Relaxed structures: TiNbCo3Al3

In TiNbCo3Al3, every Nb atom was replaced by Mo, Ta or W. Each began in the structure of TiNbCo3Al3, and the atoms and the lattice relaxed within its symmetry.

TiMoCo3Al3 (R-3m), spin-polarized, relaxed in PBEsol (VASP):
{"group": "R-3m", "cell": {"a": 5.365, "c": 12.362}, "sites": [["Al", "9e", 0, 0.5, 0], ["Co", "9d", 0, 0.5, 0.5], ["Mo", "3b", 0, 0, 0.5], ["Ti", "3a", 0, 0, 0]]}

TiTaCo3Al3 (R-3m), relaxed in PBEsol (VASP):
{"group": "R-3m", "cell": {"a": 5.347, "c": 12.758}, "sites": [["Al", "9e", 0, 0.5, 0], ["Co", "9d", 0, 0.5, 0.5], ["Ta", "3b", 0, 0, 0.5], ["Ti", "3a", 0, 0, 0]]}

TiWCo3Al3 (R-3m), spin-polarized, relaxed in PBEsol (VASP):
{"group": "R-3m", "cell": {"a": 5.347, "c": 12.464}, "sites": [["Al", "9e", 0, 0.5, 0], ["Co", "9d", 0, 0.5, 0.5], ["Ti", "3a", 0, 0, 0], ["W", "3b", 0, 0, 0.5]]}
